Relaxed structures: Fe3Co4Pd3

In Fe3Co4Pd3, every Pd atom was replaced by Mn, Ni or Pt. Each began in the structure of Fe3Co4Pd3, and the atoms and the lattice relaxed within its symmetry.

Fe3Co4Pd3 (P3m1), spin-polarized, relaxed in PBEsol:
{"group": "P3m1", "cell": {"a": 2.601, "c": 20.768}, "sites": [["Co", "1b", "1/3", "2/3", 0.4451], ["Co", "1c", "2/3", "1/3", 0.1494], ["Co", "1c", "2/3", "1/3", 0.3556], ["Co", "1c", "2/3", "1/3", 0.9432], ["Fe", "1b", "1/3", "2/3", 0.6536], ["Fe", "1b", "1/3", "2/3", 0.8514], ["Fe", "1c", "2/3", "1/3", 0.7535], ["Pd", "1b", "1/3", "2/3", 0.0468], ["Pd", "1b", "1/3", "2/3", 0.252], ["Pd", "1c", "2/3", "1/3", 0.5493]]}

Fe3Co4Mn3 (P3m1), spin-polarized, relaxed in PBEsol:
{"group": "P3m1", "cell": {"a": 2.435, "c": 19.398}, "sites": [["Co", "1b", "1/3", "2/3", 0.4523], ["Co", "1c", "2/3", "1/3", 0.1496], ["Co", "1c", "2/3", "1/3", 0.349], ["Co", "1c", "2/3", "1/3", 0.9491], ["Fe", "1b", "1/3", "2/3", 0.6505], ["Fe", "1b", "1/3", "2/3", 0.8481], ["Fe", "1c", "2/3", "1/3", 0.7506], ["Mn", "1b", "1/3", "2/3", 0.0488], ["Mn", "1b", "1/3", "2/3", 0.2502], ["Mn", "1c", "2/3", "1/3", 0.5518]]}

Fe3Co4Ni3 (P3m1), spin-polarized, relaxed in PBEsol (doubtful):
{"group": "P3m1", "cell": {"a": 2.446, "c": 19.75}, "sites": [["Co", "1b", "1/3", "2/3", 0.4508], ["Co", "1c", "2/3", "1/3", 0.1486], ["Co", "1c", "2/3", "1/3", 0.3518], ["Co", "1c", "2/3", "1/3", 0.946], ["Fe", "1b", "1/3", "2/3", 0.6545], ["Fe", "1b", "1/3", "2/3", 0.8469], ["Fe", "1c", "2/3", "1/3", 0.751], ["Ni", "1b", "1/3", "2/3", 0.0475], ["Ni", "1b", "1/3", "2/3", 0.25], ["Ni", "1c", "2/3", "1/3", 0.5529]]}

Fe3Co4Mn3 (P3m1), held on the lattice of Fe3Co4Pd3, spin-polarized, relaxed in r2SCAN:
{"group": "P3m1", "cell": {"a": 2.634, "c": 21.031}, "sites": [["Co", "1b", "1/3", "2/3", 0.4431], ["Co", "1c", "2/3", "1/3", 0.1506], ["Co", "1c", "2/3", "1/3", 0.353], ["Co", "1c", "2/3", "1/3", 0.9482], ["Fe", "1b", "1/3", "2/3", 0.6498], ["Fe", "1b", "1/3", "2/3", 0.8571], ["Fe", "1c", "2/3", "1/3", 0.7548], ["Mn", "1b", "1/3", "2/3", 0.0462], ["Mn", "1b", "1/3", "2/3", 0.2537], ["Mn", "1c", "2/3", "1/3", 0.5436]]}

Fe3Co4Mn3 (P3m1), held on the lattice of Fe3Co4Pd3, spin-polarized, relaxed in PBEsol (doubtful):
{"group": "P3m1", "cell": {"a": 2.601, "c": 20.767}, "sites": [["Co", "1b", "1/3", "2/3", 0.4359], ["Co", "1c", "2/3", "1/3", 0.1507], ["Co", "1c", "2/3", "1/3", 0.3401], ["Co", "1c", "2/3", "1/3", 0.9638], ["Fe", "1b", "1/3", "2/3", 0.6482], ["Fe", "1b", "1/3", "2/3", 0.8623], ["Fe", "1c", "2/3", "1/3", 0.7556], ["Mn", "1b", "1/3", "2/3", 0.0568], ["Mn", "1b", "1/3", "2/3", 0.2459], ["Mn", "1c", "2/3", "1/3", 0.5406]]}
